Crystal record: CuAgIn2Te4 (Pm)

This crystal was built from CuInTe2 (Pmn21) by making a 1 + 1 superlattice of Cu and Ag (001) planes (on the ordered crystal's own axes).

The geometry is from r2SCAN (our DFT code, 500 eV cutoff) under symmetry constraints. Values from the hybrid HSE06 (our DFT code), PBEsol (our DFT code) and the machine-learned potential PET-OMat-S follow a separate relaxation.

Computing times, on virtual CPUs of a shared Intel Xeon server
Method | k-points | One run
r2SCAN (our DFT code) | 5×4×3 | 3.9 min on 1 CPU
r2SCAN (VASP) | 5×4×3 | not given
PBEsol (our DFT code) | 5×4×3 | 2.8 min on 1 CPU
r2SCAN+rVV10 (our DFT code) | 5×4×3 | 2.4 min on 1 CPU
HSE06 (our DFT code) | 5×4×3 | 3.3 min on 4 CPUs
PET-OMat-S | n/a | under 1 s on 1 CPU
One run is the wall time to compute the 8-atom cell from scratch, at fixed geometry with those k-points, plus any analysis of its bands, orbitals and charges, which differs between methods.

Spin-orbit coupling is left out of the properties listed below, though the crystal holds Te.

Monoclinic, Pm (No. 6), with a = 6.368 Å, b = 4.517 Å, c = 9.005 Å, β = 90.0°
Ag 1a (0.001, 0, 0.107)
Cu 1b (0.496, 1/2, 0.881)
In 1a (0.033, 0, 0.646), 1b (0.534, 1/2, 0.364)
Te 1a (0.253, 0, 0.369), 1b (0.750, 1/2, 0.646), 1a (0.301, 0, 0.884), 1b (0.753, 1/2, 0.103)

In has 4 Te at 2.74 to 2.89 Å; Cu has 4 Te at 2.58 to 2.66 Å; Ag has 4 Te at 2.76 to 2.85 Å.

At 0 K, PET-OMat-S finds no imaginary vibration in a supercell of 32 atoms.

Property | r2SCAN | HSE06 | PBEsol | PET-OMat-S
Band gap (eV) | 0.00 | 0.16 | 0.00 | n/a
Formation energy (eV/atom) | −0.314 | −0.360 | −0.171 | −0.247
Volume per atom (Å³) | 32.38 | 32.59 | 31.41 | 33.30
Bulk modulus (GPa) | n/a | n/a | n/a | 38

It has no band gap in r2SCAN. The hybrid TPSSh in the program VASP has no result, as it ends with partly filled bands, in which exact exchange at long range can trap a run.

A sample of this composition has been made, with a cell that fits I-42d (Moustafa et al., 2004).